Relaxed structures: YIn3N4

One point defect at a time was put into YIn3N4: N vacancy (next to 4 In and 2 Y); Y vacancy. The perfect cell has 32 atoms. Its lattice was held, and the atoms relaxed.

A neutral N vacancy (next to 4 In and 2 Y) in YIn3N4 (Pm-3m), 32-atom cell, relaxed in r2SCAN (VASP):
{"group": "I4/mmm", "cell": {"a": 9.464, "c": 9.464}, "sites": [["In", "8f", 0.25, 0.25, 0.25], ["In", "8i", 0, 0.2519, 0], ["In", "8j", 0, 0.2504, 0.5], ["N", "2b", 0, 0, 0.5], ["N", "4c", 0, 0.5, 0], ["N", "8h", 0.2459, 0.2459, 0.5], ["N", "16n", 0, 0.2487, 0.2466], ["Y", "4d", 0, 0.5, 0.25], ["Y", "4e", 0, 0, 0.2548]]}

A neutral N vacancy (next to 4 In and 2 Y) in YIn3N4 (Pm-3m), 32-atom cell, relaxed in PBEsol (VASP):
{"group": "I4/mmm", "cell": {"a": 9.426, "c": 9.426}, "sites": [["In", "8f", 0.25, 0.25, 0.25], ["In", "8i", 0, 0.2514, 0], ["In", "8j", 0, 0.251, 0.5], ["N", "2b", 0, 0, 0.5], ["N", "4c", 0, 0.5, 0], ["N", "8h", 0.2464, 0.2464, 0.5], ["N", "16n", 0, 0.2486, 0.2464], ["Y", "4d", 0, 0.5, 0.25], ["Y", "4e", 0, 0, 0.2567]]}
